Relaxed structures: NbW2

Films of NbW2 with (010) faces were cut to different thicknesses. Each has the bulk's composition, and bare surfaces. Indices refer to the conventional cell of the ordered crystal (Cmmm). On the cubic axes of the simpler crystal in which Nb and W aren't told apart, (010) is of the type {110}. The in-plane lattice was held at the bulk's, and all atoms relaxed.

NbW2 (Cmmm), relaxed in PBE (Quantum ESPRESSO):
{"group": "Cmmm", "cell": {"a": 3.217, "b": 4.535, "c": 13.728}, "sites": [["Nb", "4k", 0, 0, 0.3309], ["W", "2a", 0, 0, 0], ["W", "2c", 0, 0.5, 0.5], ["W", "4l", 0, 0.5, 0.1617]]}

The (010) surface of NbW2 (Cmmm), 4.5 Å film, relaxed in PBE (Quantum ESPRESSO):
12
Lattice="13.7282 0 0 0 3.2165 0 0 0 15.2676" pbc="T T F"
Nb 4.581 1.608 6.469
Nb 9.147 1.608 6.469
W 2.311 0 6.636
W 6.864 0 6.642
W 11.417 0 6.636
W 0 1.608 6.642
W 0 0 8.625
W 2.311 1.608 8.631
W 6.864 1.608 8.625
W 11.417 1.608 8.631
Nb 4.581 0 8.798
Nb 9.147 0 8.798

The (010) surface of NbW2 (Cmmm), 6.8 Å film, relaxed in PBE (Quantum ESPRESSO):
18
Lattice="13.7282 0 0 0 3.2165 0 0 0 17.5353" pbc="T T F"
Nb 4.572 1.608 6.448
Nb 9.156 1.608 6.448
W 2.222 0 6.601
W 6.864 0 6.577
W 11.506 0 6.601
W 0 1.608 6.594
W 0 0 8.768
Nb 4.571 0 8.768
Nb 9.157 0 8.768
W 2.27 1.608 8.768
W 6.864 1.608 8.768
W 11.458 1.608 8.768
W 2.222 0 10.934
W 11.506 0 10.934
W 0 1.608 10.941
W 6.864 0 10.958
Nb 4.572 1.608 11.087
Nb 9.156 1.608 11.087

The (010) surface of NbW2 (Cmmm), 9.1 Å film, relaxed in PBE (Quantum ESPRESSO):
24
Lattice="13.7282 0 0 0 3.2165 0 0 0 19.8029" pbc="T T F"
Nb 4.562 1.608 6.466
Nb 9.166 1.608 6.466
W 2.216 0 6.611
W 6.864 0 6.614
W 11.512 0 6.611
W 0 1.608 6.593
Nb 4.557 0 8.749
Nb 9.171 0 8.749
W 0 0 8.775
W 2.241 1.608 8.765
W 6.864 1.608 8.751
W 11.487 1.608 8.765
W 2.241 0 11.038
W 11.487 0 11.038
W 0 1.608 11.027
W 6.864 0 11.052
Nb 4.557 1.608 11.054
Nb 9.171 1.608 11.054
W 0 0 13.21
W 2.216 1.608 13.192
W 6.864 1.608 13.189
W 11.512 1.608 13.192
Nb 4.562 0 13.337
Nb 9.166 0 13.337
